Relaxed structures: Mg3Ag12Al

One point defect at a time was put into Mg3Ag12Al: Mg vacancy (site 2 of 2); Mg-on-Ag antisite (site 4 of 5); Al interstitial. The perfect cell has 32 atoms. Its lattice was held, and the atoms relaxed.

Mg3Ag12Al (P4/mmm), relaxed in r2SCAN:
{"group": "P4/mmm", "cell": {"a": 4.14, "c": 16.13}, "sites": [["Ag", "1c", 0.5, 0.5, 0], ["Ag", "1d", 0.5, 0.5, 0.5], ["Ag", "2h", 0.5, 0.5, 0.2527], ["Ag", "4i", 0, 0.5, 0.1264], ["Ag", "4i", 0, 0.5, 0.3796], ["Al", "1b", 0, 0, 0.5], ["Mg", "1a", 0, 0, 0], ["Mg", "2g", 0, 0, 0.2532]]}

Mg3Ag12Al (P4/mmm), relaxed in PBEsol:
{"group": "P4/mmm", "cell": {"a": 4.097, "c": 16.013}, "sites": [["Ag", "1c", 0.5, 0.5, 0], ["Ag", "1d", 0.5, 0.5, 0.5], ["Ag", "2h", 0.5, 0.5, 0.2524], ["Ag", "4i", 0, 0.5, 0.1263], ["Ag", "4i", 0, 0.5, 0.3793], ["Al", "1b", 0, 0, 0.5], ["Mg", "1a", 0, 0, 0], ["Mg", "2g", 0, 0, 0.2529]]}

Mg3Ag12Al (P4/mmm), relaxed in r2SCAN+D4:
{"group": "P4/mmm", "cell": {"a": 4.121, "c": 16.067}, "sites": [["Ag", "1c", 0.5, 0.5, 0], ["Ag", "1d", 0.5, 0.5, 0.5], ["Ag", "2h", 0.5, 0.5, 0.2526], ["Ag", "4i", 0, 0.5, 0.1264], ["Ag", "4i", 0, 0.5, 0.3794], ["Al", "1b", 0, 0, 0.5], ["Mg", "1a", 0, 0, 0], ["Mg", "2g", 0, 0, 0.2532]]}

A neutral Mg vacancy (site 2 of 2) in Mg3Ag12Al (P4/mmm), 32-atom cell, relaxed in r2SCAN:
{"group": "I4mm", "cell": {"a": 5.855, "c": 32.259}, "sites": [["Ag", "4b", 0, 0.5, 0.002], ["Ag", "4b", 0, 0.5, 0.1262], ["Ag", "4b", 0, 0.5, 0.248], ["Ag", "4b", 0, 0.5, 0.3738], ["Ag", "8c", 0.2463, 0.2463, 0.0654], ["Ag", "8c", 0.2465, 0.2465, 0.1874], ["Ag", "8c", 0.2492, 0.2492, 0.4379], ["Ag", "8c", 0.2497, 0.2497, 0.8093], ["Al", "2a", 0, 0, 0.2485], ["Al", "2a", 0, 0, 0.7475], ["Mg", "2a", 0, 0, 0.0012], ["Mg", "2a", 0, 0, 0.3732], ["Mg", "2a", 0, 0, 0.503], ["Mg", "2a", 0, 0, 0.6264], ["Mg", "2a", 0, 0, 0.8738]]}

A neutral Mg vacancy (site 2 of 2) in Mg3Ag12Al (P4/mmm), 32-atom cell, relaxed in PBEsol:
{"group": "I4mm", "cell": {"a": 5.794, "c": 32.027}, "sites": [["Ag", "4b", 0, 0.5, 0.002], ["Ag", "4b", 0, 0.5, 0.1261], ["Ag", "4b", 0, 0.5, 0.248], ["Ag", "4b", 0, 0.5, 0.3739], ["Ag", "8c", 0.2462, 0.2462, 0.0654], ["Ag", "8c", 0.2464, 0.2464, 0.1873], ["Ag", "8c", 0.2492, 0.2492, 0.438], ["Ag", "8c", 0.2497, 0.2497, 0.8093], ["Al", "2a", 0, 0, 0.2485], ["Al", "2a", 0, 0, 0.7474], ["Mg", "2a", 0, 0, 0.0012], ["Mg", "2a", 0, 0, 0.3734], ["Mg", "2a", 0, 0, 0.503], ["Mg", "2a", 0, 0, 0.6263], ["Mg", "2a", 0, 0, 0.8739]]}

A neutral Mg-on-Ag antisite (site 4 of 5) in Mg3Ag12Al (P4/mmm), 32-atom cell, relaxed in r2SCAN:
32
Lattice="-4.1404 4.1404 0 -4.1404 -4.1404 0 4.1404 0 16.1295" pbc="T T T"
Mg -4.14 -2.07 2.045
Ag -6.211 0 2.04
Ag -2.07 0 2.04
Ag -4.14 2.07 2.041
Ag -2.114 -2.07 4.092
Mg 0 -0.092 4.146
Mg -4.14 0.092 4.146
Ag -2.027 2.07 4.092
Ag -4.14 -2.07 6.118
Ag -6.211 0 6.146
Ag -2.07 0 6.146
Ag -4.14 2.07 6.181
Ag -2.094 -2.07 8.078
Al -4.14 -0.012 8.073
Al 0 0.012 8.073
Ag -2.047 2.07 8.078
Ag 0 -2.07 9.984
Ag -2.07 0 10.005
Ag 2.07 0 10.005
Ag 0 2.07 10.028
Ag -2.061 -2.07 12.036
Mg -4.14 0.012 12.031
Mg 0 -0.012 12.031
Ag -2.079 2.07 12.036
Ag 0 2.07 14.041
Ag 0 -2.07 14.085
Ag -2.07 0 14.067
Ag 2.07 0 14.067
Ag -2.023 -2.07 16.118
Ag 2.023 -2.07 16.118
Mg 0 0.091 16.073
Mg 0 4.049 16.073

A neutral Mg-on-Ag antisite (site 4 of 5) in Mg3Ag12Al (P4/mmm), 32-atom cell, relaxed in PBEsol:
32
Lattice="-4.0972 4.0972 0 -4.0972 -4.0972 0 4.0972 0 16.0133" pbc="T T T"
Mg -4.097 -2.049 2.028
Ag -6.146 0 2.024
Ag -2.049 0 2.024
Ag -4.097 2.049 2.025
Ag -2.089 -2.049 4.063
Mg 0 -0.093 4.116
Mg -4.097 0.093 4.116
Ag -2.008 2.049 4.063
Ag -4.097 -2.049 6.07
Ag -6.146 0 6.1
Ag -2.049 0 6.1
Ag -4.097 2.049 6.142
Ag -2.075 -2.049 8.022
Al -4.097 -0.014 8.016
Al 0 0.014 8.016
Ag -2.022 2.049 8.022
Ag 0 -2.049 9.913
Ag -2.049 0 9.937
Ag 2.049 0 9.937
Ag 0 2.049 9.961
Mg -4.097 0.012 11.949
Mg 0 -0.012 11.949
Ag -2.038 -2.049 11.95
Ag -2.059 2.049 11.95
Ag 0 2.049 13.935
Ag 0 -2.049 13.984
Ag -2.049 0 13.965
Ag 2.049 0 13.965
Ag -2.005 -2.049 15.998
Ag 2.005 -2.049 15.998
Mg 0 0.09 15.951
Mg 0 4.007 15.951

A neutral Al interstitial in Mg3Ag12Al (P4/mmm), 32-atom cell, relaxed in r2SCAN:
33
Lattice="-4.1404 4.1404 0 -4.1404 -4.1404 0 4.1404 0 16.1295" pbc="T T T"
Ag -6.218 -2.019 0.093
Mg -4.178 -4.05 0.177
Mg -4.117 0.09 0.177
Ag -2.077 -1.925 0.334
Ag -6.218 0.011 2.106
Ag -4.191 -2.017 2.157
Ag -2.077 0.099 2.212
Ag -4.104 2.123 2.157
Ag -2.077 -2.097 4.052
Mg -4.183 0.015 4.115
Mg 0.028 0.015 4.115
Ag -2.077 2.118 4.177
Ag -2.077 -0.078 5.964
Ag -4.103 -2.089 6.067
Ag -4.192 2.051 6.067
Ag -6.218 0.008 6.167
Ag -2.077 1.886 7.815
Al -4.091 -0.038 7.934
Al -0.064 -0.038 7.934
Ag -2.077 -2.013 8.044
Ag 2.063 -0.205 9.587
Ag 0.128 -2.116 9.81
Ag -0.142 2.024 9.81
Ag -2.077 0.035 9.968
Ag -2.077 -2.363 11.244
Ag -2.077 2.157 12.007
Mg -4.073 0.003 12.071
Mg -0.082 0.003 12.071
Al -2.077 -1.825 13.488
Ag 2.063 -0.022 14.195
Ag 0.178 -1.933 14.33
Ag -0.193 2.207 14.33
Ag -2.077 0.352 14.422

A neutral Al interstitial in Mg3Ag12Al (P4/mmm), 32-atom cell, relaxed in PBEsol:
33
Lattice="-4.0972 4.0972 0 -4.0972 -4.0972 0 4.0972 0 16.0133" pbc="T T T"
Ag -6.153 -2.003 0.1
Mg -4.082 0.073 0.18
Mg -0.03 0.073 0.18
Ag -2.056 -1.936 0.335
Ag -4.147 -2.003 2.144
Ag -6.153 0.005 2.107
Ag -4.062 2.094 2.144
Ag -2.056 0.09 2.183
Ag -2.056 -2.061 4.025
Mg -4.129 0.017 4.081
Mg 0.018 0.017 4.081
Ag -2.056 2.09 4.144
Ag -2.056 -0.063 5.945
Ag -4.061 -2.057 6.018
Ag -4.148 2.04 6.018
Ag -6.153 0.023 6.09
Ag -2.056 1.921 7.752
Al -4.063 -0.023 7.88
Al -0.049 -0.023 7.88
Ag -2.056 -2.004 7.983
Ag 2.041 -0.185 9.577
Ag 0.129 -2.079 9.732
Ag -0.143 2.018 9.732
Ag -2.056 0.07 9.852
Ag -2.056 -2.25 11.145
Ag -2.056 2.11 11.933
Mg -4.057 0.005 11.97
Mg -0.054 0.005 11.97
Al -2.056 -1.862 13.399
Ag 2.041 -0.057 14.135
Ag 0.177 -1.943 14.229
Ag -0.191 2.155 14.229
Ag -2.056 0.312 14.302
